Computed properties of Li2TaSbO6 (P4/m)

Li2TaSbO6 was derived from Li2TaNbO6 (P4/m; itself made from LiTaO3 by substitution) by replacing Nb by Sb.

How was it computed?
Structure relaxed by PBE in the program VASP. Also run on that structure: the hybrid HSE06@PBE (GPAW) and SCAN (VASP). Relaxed separately: the machine-learned potential PET-OMat-S.

Computing times, on virtual CPUs of a shared server
Method | k-points | One run
PBE (VASP) | 5×5×7 | not given
SCAN (VASP) | 5×5×7 | not given
HSE06@PBE (GPAW) | 3×3×4 | 3.4 min on 2 CPUs
PET-OMat-S | n/a | under 1 s on 1 CPU
One run is the wall time to compute the 10-atom cell from scratch, at fixed geometry with those k-points, plus any analysis of its bands, orbitals and charges, which differs between methods.

A machine-learned potential finds that this structure, once disturbed, distorts and gains at least 94 meV per atom. The HSE06@PBE k-mesh misses a band edge, which was reached by a step of 0.76 eV along the PBE bands.

Where are the atoms?
The crystal is tetragonal (P4/m). Its primitive cell in POSCAR format:
Li2TaSbO6
1.0
5.4098 0 0
0 5.4098 0
0 0 3.942
Li O Sb Ta
2 6 1 1
Direct
0.5 0 0.5
0 0.5 0.5
0 0 0.5
0.6784 0.1786 0
0.1786 0.3216 0
0.5 0.5 0.5
0.8214 0.6784 0
0.3216 0.8214 0
0.5 0.5 0
0 0 0

Li has 8 O at 2.40 to 2.70 Å; Ta has 6 O at 1.97 to 1.99 Å; Sb has 6 O at 1.97 to 1.99 Å.

What does the calculation predict?
Property | Method and value
Band gap (eV) | PBE gives 1.64, HSE06@PBE gives 3.36, SCAN gives 2.06
Formation energy (eV/atom) | PBE gives −2.088
Volume per atom (Å³) | PBE gives 11.54, PET-OMat-S gives 11.53
Bulk modulus (GPa) | PET-OMat-S gives 151
Harmonic-mean electron mass (m_e) | PBE gives 0.352

In PBE the gap is indirect; the valence edge is mainly O p; the conduction edge is mainly Sb s and Ta d.

What is known of its stability?
At 0 K, PET-OMat-S finds it unstable, with imaginary vibration at the zone centre (down to 182i cm⁻¹).